Relaxed structures: ScNbPS2

Sheets with different numbers of (0001) layers were taken from layered ScNbPS2, stacked as in the bulk. Each sheet stands free in vacuum, and its atoms and in-plane lattice relaxed.

A sheet of ScNbPS2 (R3m), 1 layer, relaxed in PBE+D3(BJ) (VASP):
5
Lattice="3.5059 0 0 -1.7529 3.0362 0 0 0 19.0783" pbc="T T F"
S 1.753 1.012 6.481
Nb 0 2.024 7.962
P 0 0 9.474
Sc 1.753 1.012 11.225
S 0 2.024 12.587

A sheet of ScNbPS2 (R3m), 2 layers, relaxed in PBE+D3(BJ) (VASP):
10
Lattice="3.5035 0 0 -1.7518 3.0341 0 0 0 27.8206" pbc="T T F"
S 1.752 1.011 6.474
Nb 0 2.023 7.958
P 0 0 9.465
Sc 1.752 1.011 11.184
S 0 2.023 12.563
S 0 0 15.246
Nb 1.752 1.011 16.715
P 0 2.023 18.232
Sc 0 0 19.985
S 1.752 1.011 21.349

A sheet of ScNbPS2 (R3m), 3 layers, relaxed in PBE+D3(BJ) (VASP):
15
Lattice="3.5028 0 0 -1.7514 3.0335 0 0 0 36.5629" pbc="T T F"
S 1.751 1.011 6.468
Nb 0 2.022 7.951
P 0 0 9.459
Sc 1.751 1.011 11.178
S 0 2.022 12.558
S 0 0 15.236
Nb 1.751 1.011 16.707
P 0 2.022 18.218
Sc 0 0 19.938
S 1.751 1.011 21.317
S 0 2.022 23.998
Nb 0 0 25.467
P 1.751 1.011 26.985
Sc 0 2.022 28.739
S 0 0 30.103
